Relaxed structures: Pt5AlP

In Pt5AlP, every Al atom was replaced by Ag, Cd or In. Each began in the structure of Pt5AlP, and the atoms and the lattice relaxed within its symmetry.

Pt5AlP (P4/mmm), relaxed in OFR2 (VASP):
{"group": "P4/mmm", "cell": {"a": 3.906, "c": 6.812}, "sites": [["Al", "1c", 0.5, 0.5, 0], ["P", "1b", 0, 0, 0.5], ["Pt", "1a", 0, 0, 0], ["Pt", "4i", 0, 0.5, 0.2864]]}

Pt5AgP (P4/mmm), relaxed in OFR2 (VASP):
{"group": "P4/mmm", "cell": {"a": 3.906, "c": 7.037}, "sites": [["Ag", "1c", 0.5, 0.5, 0], ["P", "1b", 0, 0, 0.5], ["Pt", "1a", 0, 0, 0], ["Pt", "4i", 0, 0.5, 0.2963]]}

Pt5CdP (P4/mmm), relaxed in OFR2 (VASP):
{"group": "P4/mmm", "cell": {"a": 3.927, "c": 7.069}, "sites": [["Cd", "1c", 0.5, 0.5, 0], ["P", "1b", 0, 0, 0.5], ["Pt", "1a", 0, 0, 0], ["Pt", "4i", 0, 0.5, 0.2979]]}

Pt5InP (P4/mmm), relaxed in r2SCAN (our DFT code):
{"group": "P4/mmm", "cell": {"a": 3.964, "c": 7.022}, "sites": [["In", "1c", 0.5, 0.5, 0], ["P", "1b", 0, 0, 0.5], ["Pt", "1a", 0, 0, 0], ["Pt", "4i", 0, 0.5, 0.2975]]}

Pt5InP (P4/mmm), relaxed in OFR2 (VASP):
{"group": "P4/mmm", "cell": {"a": 3.954, "c": 6.996}, "sites": [["In", "1c", 0.5, 0.5, 0], ["P", "1b", 0, 0, 0.5], ["Pt", "1a", 0, 0, 0], ["Pt", "4i", 0, 0.5, 0.2965]]}

Pt5InP (P4/mmm), held on the lattice of Pt5AlP, relaxed in r2SCAN (our DFT code):
{"group": "P4/mmm", "cell": {"a": 3.915, "c": 6.829}, "sites": [["In", "1c", 0.5, 0.5, 0], ["P", "1b", 0, 0, 0.5], ["Pt", "1a", 0, 0, 0], ["Pt", "4i", 0, 0.5, 0.2964]]}

Pt5InP (P4/mmm), held on the lattice of Pt5AlP, relaxed in PBEsol (our DFT code):
{"group": "P4/mmm", "cell": {"a": 3.9, "c": 6.796}, "sites": [["In", "1c", 0.5, 0.5, 0], ["P", "1b", 0, 0, 0.5], ["Pt", "1a", 0, 0, 0], ["Pt", "4i", 0, 0.5, 0.2963]]}

Pt5InP (P4/mmm), held on the lattice of Pt5AlP, relaxed in OFR2 (VASP):
{"group": "P4/mmm", "cell": {"a": 3.906, "c": 6.812}, "sites": [["In", "1c", 0.5, 0.5, 0], ["P", "1b", 0, 0, 0.5], ["Pt", "1a", 0, 0, 0], ["Pt", "4i", 0, 0.5, 0.2957]]}
